NaLuTe2 (P-3m1)

NaLuTe2 was built from NaInTe2 (P-3m1) by replacing In by Lu.

VASP relaxed the cell in r2SCAN, with PBE PAW potentials (Na_pv, Te, Lu), a 500 eV cutoff, Gaussian smearing of 0.1 eV. That geometry also served for the hybrid HSE06 (VASP). A copy was also relaxed with PBEsol (VASP).

Computing times, on virtual CPUs of a shared Intel Xeon server
Method | k-points | One run
r2SCAN (VASP) | 9×9×5 | not given
PBEsol (VASP) | 9×9×5 | not given
r2SCAN+D3(BJ) (GPAW) | 9×9×5 | 3.7 min on 2 CPUs
HSE06 (VASP) | 8×8×6 | not given
PBE0 (VASP) | 5×5×3 | not given
One run is the wall time to compute the 4-atom cell from scratch, at fixed geometry with those k-points, plus any analysis of its bands, orbitals and charges, which differs between methods. HSE06 (VASP) takes its exact exchange from every second k-point along each axis.

Spin-orbit coupling is left out of the properties listed below, though the crystal holds Te. For the thermal conductivity, force constants were fitted to randomly displaced supercells, with k-meshes of their own, for the phonons' Boltzmann equation with three-phonon, four-phonon and isotope scattering. The crystal is perfect, ordered and at its 0 K volume, and conduction and scattering by electrons are left out. With r2SCAN or PBEsol, half of about 90 measured crystals came within a fifth and nine in ten within a factor of 2, not counting the softest and most anharmonic, for which no value is given. Where no program gave Born charges under r2SCAN, PBEsol's were used, which in eleven tests changed a value by up to 4%. A learned potential lacks long-range dipole forces, and is typically 10 to 25% from DFT.

The crystal is trigonal, P-3m1 (No. 164), with a = 4.323 Å, c = 7.629 Å. Its sites are Na 1a (0, 0, 0); Lu 1b (0, 0, 1/2); Te 2d (1/3, 2/3, 0.272).

Band gap (eV): r2SCAN gives 1.61, HSE06 gives 2.01, PBEsol gives 1.05
Formation energy (eV/atom): r2SCAN gives −1.501, PBEsol gives −1.231
Volume per atom (Å³): r2SCAN gives 30.86, PBEsol gives 29.92
Mean lattice thermal conductivity at 300 K (W/(m K)): r2SCAN gives 2.29, PBEsol gives 2.01

In r2SCAN the gap is indirect; the valence edge is mainly Te p; the conduction edge is mainly Lu d. PBE0 typically makes a semiconductor's gap 0.5 eV too wide. The hybrid PBE0 in the program VASP disagrees on the band gap, giving 2.63 eV.

At 0 K, PBEsol finds no imaginary vibration at the zone centre.